Relaxed structures: YGe

Films of YGe with (001) faces were cut to different thicknesses. Each has the bulk's composition, and bare surfaces. The in-plane lattice was held at the bulk's, and all atoms relaxed.

YGe (I41/amd), relaxed in r2SCAN:
{"group": "I4_1/amd", "origin": 2, "cell": {"a": 4.119, "c": 21.533}, "sites": [["Ge", "8e", 0, 0.25, 0.2071], ["Y", "8e", 0, 0.25, 0.0689]]}

YGe (I41/amd), relaxed in PBEsol:
{"group": "I4_1/amd", "origin": 2, "cell": {"a": 4.073, "c": 21.299}, "sites": [["Ge", "8e", 0, 0.25, 0.2078], ["Y", "8e", 0, 0.25, 0.0692]]}

The (001) surface of YGe (I41/amd), 5.3 Å film, relaxed in r2SCAN:
4
Lattice="4.1194 0 0 0 4.1194 0 0 0 15.948" pbc="T T F"
Y 4.118 0 6.579
Ge 2.057 2.06 6.909
Ge 0.003 2.06 9.039
Y 2.062 0 9.369

The (001) surface of YGe (I41/amd), 5.3 Å film, relaxed in PBEsol:
4
Lattice="4.0731 0 0 0 4.0731 0 0 0 15.948" pbc="T T F"
Y 4.072 0 6.586
Ge 2.035 2.037 6.954
Ge 0.002 2.037 8.995
Y 2.038 0 9.362

The (001) surface of YGe (I41/amd), 10.6 Å film, relaxed in r2SCAN:
8
Lattice="4.1194 0 0 0 4.1194 0 0 0 21.2728" pbc="T T F"
Y 0 0 6.527
Ge 2.06 2.06 6.906
Ge 0 2.06 8.896
Y 2.06 0 9.399
Y 0 2.06 11.874
Ge 2.06 0 12.376
Ge 2.06 2.06 14.367
Y 0 0 14.746

The (001) surface of YGe (I41/amd), 10.6 Å film, relaxed in PBEsol:
8
Lattice="4.0731 0 0 0 4.0731 0 0 0 21.2728" pbc="T T F"
Y 4.073 0 6.567
Ge 2.036 2.036 6.994
Ge 0 2.036 8.902
Y 2.037 0 9.425
Y 0 2.037 11.848
Ge 2.037 0 12.371
Ge 2.037 2.037 14.278
Y 0 0 14.705

The (001) surface of YGe (I41/amd), 16.0 Å film, relaxed in r2SCAN:
12
Lattice="4.1194 0 0 0 4.1194 0 0 0 26.5976" pbc="T T F"
Y 4.111 0 6.501
Ge 2.051 2.06 6.875
Ge 4.118 2.06 8.863
Y 2.058 0 9.369
Y 0 2.06 11.808
Ge 2.06 0 12.391
Ge 2.059 2.06 14.206
Y 0 0 14.789
Y 2.062 2.06 17.229
Ge 0.001 0 17.735
Ge 2.069 0 19.723
Y 0.008 2.06 20.096

The (001) surface of YGe (I41/amd), 16.0 Å film, relaxed in PBEsol:
12
Lattice="4.0731 0 0 0 4.0731 0 0 0 26.5976" pbc="T T F"
Y 4.072 0 6.573
Ge 2.035 2.036 6.993
Ge 0 2.036 8.898
Y 2.036 0 9.425
Y 0 2.037 11.818
Ge 2.037 0 12.414
Ge 2.037 2.037 14.183
Y 0 0 14.78
Y 2.037 2.037 17.172
Ge 0 0 17.699
Ge 2.038 0 19.605
Y 0.001 2.037 20.025

The (001) surface of YGe (I41/amd), 21.3 Å film, relaxed in r2SCAN:
16
Lattice="4.1194 0 0 0 4.1194 0 0 0 31.9224" pbc="T T F"
Y 4.118 4.119 6.47
Ge 2.058 2.059 6.84
Ge 4.119 2.059 8.838
Y 2.059 4.119 9.337
Y 0 2.059 11.781
Ge 2.059 4.119 12.355
Ge 2.059 2.059 14.184
Y 0 0 14.756
Y 2.06 2.06 17.167
Ge 0 0 17.738
Ge 2.06 0 19.567
Y 0.001 2.06 20.142
Y 2.06 0.001 22.586
Ge 0.001 2.06 23.084
Ge 0.001 0.001 25.082
Y 2.06 2.061 25.453

The (001) surface of YGe (I41/amd), 21.3 Å film, relaxed in PBEsol:
16
Lattice="4.0731 0 0 0 4.0731 0 0 0 31.9224" pbc="T T F"
Y 4.072 4.072 6.57
Ge 2.035 2.035 6.992
Ge 4.072 2.035 8.9
Y 2.036 4.072 9.425
Y 0 2.036 11.819
Ge 2.036 4.073 12.411
Ge 2.036 2.036 14.189
Y 0 0 14.777
Y 2.037 2.037 17.145
Ge 0 0 17.733
Ge 2.037 0 19.511
Y 0.001 2.037 20.104
Y 2.038 0.001 22.497
Ge 0.001 2.037 23.022
Ge 0.001 0.001 24.931
Y 2.038 2.038 25.352
